Ag4CuIn (Amm2)

The starting structure is that of Ag (P6_3/mmc), with 1/6 of the Ag replaced by Cu and 1/6 of the Ag replaced by In in one ordered arrangement.

The geometry is from r2SCAN (our DFT code, 500 eV cutoff) under symmetry constraints. Values from PBEsol (our DFT code) and the machine-learned potential PET-MAD-S 1.6 follow a separate relaxation.

Computing times, on virtual CPUs of a shared AMD EPYC server
Method | k-points | One run
r2SCAN (our DFT code) | 13×8×13 | 3.1 min on 4 CPUs
r2SCAN (VASP) | 13×8×13 | not given
PBEsol (our DFT code) | 13×8×13 | 98 s on 2 CPUs
MS-PBEl (VASP) | 13×8×13 | not given
r2SCAN (our DFT code, second run) | 13×8×13 | 3.1 min on 2 CPUs
HSE06 (our DFT code) | 12×8×12 | 3.9 min on 16 CPUs
PET-MAD-S 1.6 | n/a | under 1 s on 1 CPU
One run is the wall time to compute the 6-atom cell from scratch, at fixed geometry with those k-points, plus any analysis of its bands, orbitals and charges, which differs between methods.

The density of states is a broadened average over interpolated bands, and can be 20% or more from the value at the Fermi level itself.

Property | Method and value
Formation energy (eV/atom) | r2SCAN gives 0.058, PBEsol gives 0.042, PET-MAD-S 1.6 gives 0.067
Volume per atom (Å³) | r2SCAN gives 17.17, PBEsol gives 16.62, PET-MAD-S 1.6 gives 17.21
Bulk modulus (GPa) | PBEsol gives 111, PET-MAD-S 1.6 gives 84
Density of states at E_F (states/eV per atom) | r2SCAN gives 0.29, PBEsol gives 0.29
Shear modulus (GPa) | PBEsol gives 25, PET-MAD-S 1.6 gives 26
Debye temperature from elasticity (K) | PBEsol gives 208, PET-MAD-S 1.6 gives 210
Highest phonon at Γ (cm⁻¹) | PBEsol gives 180, PET-MAD-S 1.6 gives 172

It has no band gap in r2SCAN. It has none in HSE06 either.

At 0 K, PBEsol finds no imaginary vibration at the zone centre. In r2SCAN it is unstable against its elements.

The crystal is orthorhombic (Amm2). Its primitive cell in extended XYZ format, in Å:
6
Lattice="0 -2.9765 0 4.6908 0 0 0 1.4882 7.3771" pbc="T T T"
Cu 2.345 0 3.307
Ag 2.345 -1.488 5.652
Ag 0 -1.488 3.992
Ag 0 0 1.657
Ag 2.345 -1.488 0.994
In 0 0 6.53